Relaxed structures: In2Ga2P3As

One point defect at a time was put into In2Ga2P3As: As-on-P antisite (next to 4 Ga); P-on-Ga antisite (site 1 of 2); In-on-As antisite. The perfect cell has 32 atoms. Its lattice was held, and the atoms relaxed.

In2Ga2P3As (R3m), relaxed in r2SCAN (VASP):
{"group": "R3m", "cell": {"a": 4.046, "c": 39.916}, "sites": [["As", "3a", 0, 0, 0.5616], ["Ga", "3a", 0, 0, 0.0033], ["Ga", "3a", 0, 0, 0.7472], ["In", "3a", 0, 0, 0.2546], ["In", "3a", 0, 0, 0.496], ["P", "3a", 0, 0, 0.0625], ["P", "3a", 0, 0, 0.3185], ["P", "3a", 0, 0, 0.8062]]}

In2Ga2P3As (R3m), relaxed in PBEsol (VASP):
{"group": "R3m", "cell": {"a": 4.032, "c": 39.789}, "sites": [["As", "3a", 0, 0, 0.4384], ["Ga", "3a", 0, 0, 0.2528], ["Ga", "3a", 0, 0, 0.9968], ["In", "3a", 0, 0, 0.504], ["In", "3a", 0, 0, 0.7453], ["P", "3a", 0, 0, 0.1938], ["P", "3a", 0, 0, 0.6814], ["P", "3a", 0, 0, 0.9375]]}

A neutral As-on-P antisite (next to 4 Ga) in In2Ga2P3As (R3m), 32-atom cell, relaxed in r2SCAN (VASP):
{"group": "R3m", "cell": {"a": 8.092, "c": 39.916}, "sites": [["As", "3a", 0, 0, 0.4373], ["As", "3a", 0, 0, 0.9381], ["As", "9b", 0, 0.5, 0.9385], ["Ga", "3a", 0, 0, 0.4982], ["Ga", "3a", 0, 0, 0.7526], ["Ga", "9b", 0.0067, 0.5034, 0.7523], ["Ga", "9b", 0.1669, 0.3338, 0.8301], ["In", "3a", 0, 0, 0.0032], ["In", "3a", 0, 0, 0.2455], ["In", "9b", 0.0001, 0.5001, 0.004], ["In", "9b", 0.1667, 0.3333, 0.5789], ["P", "3a", 0, 0, 0.1816], ["P", "3a", 0, 0, 0.6937], ["P", "9b", 0.0016, 0.5008, 0.6934], ["P", "9b", 0.1668, 0.3335, 0.7708], ["P", "9b", 0.1671, 0.3343, 0.5152]]}

A neutral As-on-P antisite (next to 4 Ga) in In2Ga2P3As (R3m), 32-atom cell, relaxed in PBEsol (VASP):
{"group": "R3m", "cell": {"a": 8.065, "c": 39.789}, "sites": [["As", "3a", 0, 0, 0.0628], ["As", "3a", 0, 0, 0.5619], ["As", "9b", 0.1667, 0.3334, 0.8948], ["Ga", "3a", 0, 0, 0.0018], ["Ga", "3a", 0, 0, 0.7473], ["Ga", "9b", 0.0004, 0.5002, 0.0031], ["Ga", "9b", 0.1703, 0.3406, 0.081], ["In", "3a", 0, 0, 0.2546], ["In", "3a", 0, 0, 0.4968], ["In", "9b", 0.1667, 0.3335, 0.5879], ["In", "9b", 0.1668, 0.3335, 0.8293], ["P", "3a", 0, 0, 0.3184], ["P", "3a", 0, 0, 0.8063], ["P", "9b", 0, 0.5, 0.0625], ["P", "9b", 0.0009, 0.5004, 0.3183], ["P", "9b", 0.1676, 0.3351, 0.1399]]}

A neutral P-on-Ga antisite (site 1 of 2) in In2Ga2P3As (R3m), 32-atom cell, relaxed in r2SCAN (VASP):
{"group": "R3m", "cell": {"a": 8.092, "c": 39.916}, "sites": [["As", "3a", 0, 0, 0.4387], ["As", "9b", 0.1667, 0.3334, 0.7712], ["Ga", "3a", 0, 0, 0.2525], ["Ga", "9b", 0.0024, 0.5012, 0.2541], ["Ga", "9b", 0.1669, 0.3338, 0.3294], ["In", "3a", 0, 0, 0.5053], ["In", "3a", 0, 0, 0.7448], ["In", "9b", 0.0002, 0.5001, 0.5037], ["In", "9b", 0.167, 0.3339, 0.078], ["P", "3a", 0, 0, 0.1934], ["P", "3a", 0, 0, 0.6809], ["P", "3a", 0, 0, 0.9412], ["P", "3a", 0, 0, 0.9981], ["P", "9b", 0.0008, 0.5004, 0.9371], ["P", "9b", 0.1684, 0.3368, 0.528], ["P", "9b", 0.1688, 0.3376, 0.0135]]}

A neutral P-on-Ga antisite (site 1 of 2) in In2Ga2P3As (R3m), 32-atom cell, relaxed in PBEsol (VASP):
{"group": "R3m", "cell": {"a": 8.065, "c": 39.789}, "sites": [["As", "3a", 0, 0, 0.5613], ["As", "9b", 0, 0.5, 0.5621], ["Ga", "3a", 0, 0, 0.7475], ["Ga", "9b", 0.0008, 0.5004, 0.0039], ["Ga", "9b", 0.1677, 0.3355, 0.0792], ["In", "3a", 0, 0, 0.2554], ["In", "3a", 0, 0, 0.4946], ["In", "9b", 0.0003, 0.5002, 0.2555], ["In", "9b", 0.1668, 0.3336, 0.8296], ["P", "3a", 0, 0, 0.0016], ["P", "3a", 0, 0, 0.0587], ["P", "3a", 0, 0, 0.3192], ["P", "3a", 0, 0, 0.8066], ["P", "9b", 0.0029, 0.5015, 0.3199], ["P", "9b", 0.0036, 0.5018, 0.8053], ["P", "9b", 0.1672, 0.3343, 0.3963]]}

A neutral In-on-As antisite in In2Ga2P3As (R3m), 32-atom cell, spin-polarized, relaxed in r2SCAN (VASP):
{"group": "R3m", "cell": {"a": 8.092, "c": 39.916}, "sites": [["As", "9b", 0.168, 0.336, 0.2716], ["Ga", "3a", 0, 0, 0.4955], ["Ga", "3a", 0, 0, 0.7529], ["Ga", "9b", 0.1673, 0.3347, 0.8294], ["Ga", "9b", 0.1684, 0.3369, 0.0868], ["In", "3a", 0, 0, 0.0095], ["In", "3a", 0, 0, 0.2456], ["In", "3a", 0, 0, 0.9435], ["In", "9b", 0.0002, 0.5001, 0.0045], ["In", "9b", 0.0025, 0.5012, 0.2423], ["P", "3a", 0, 0, 0.1816], ["P", "3a", 0, 0, 0.4377], ["P", "3a", 0, 0, 0.6938], ["P", "9b", 0.0026, 0.5013, 0.1795], ["P", "9b", 0.167, 0.334, 0.7706], ["P", "9b", 0.1691, 0.3382, 0.0286]]}

A neutral In-on-As antisite in In2Ga2P3As (R3m), 32-atom cell, spin-polarized, relaxed in PBEsol (VASP):
{"group": "R3m", "cell": {"a": 8.065, "c": 39.789}, "sites": [["As", "9b", 0.0042, 0.5021, 0.0619], ["Ga", "3a", 0, 0, 0.2471], ["Ga", "3a", 0, 0, 0.5041], ["Ga", "9b", 0.0019, 0.501, 0.504], ["Ga", "9b", 0.0043, 0.5021, 0.2464], ["In", "3a", 0, 0, 0.0554], ["In", "3a", 0, 0, 0.7542], ["In", "3a", 0, 0, 0.9894], ["In", "9b", 0.0003, 0.5002, 0.9958], ["In", "9b", 0.0016, 0.5008, 0.7579], ["P", "3a", 0, 0, 0.3062], ["P", "3a", 0, 0, 0.562], ["P", "3a", 0, 0, 0.8184], ["P", "9b", 0.0009, 0.5004, 0.563], ["P", "9b", 0.0064, 0.5032, 0.3047], ["P", "9b", 0.1676, 0.3351, 0.154]]}
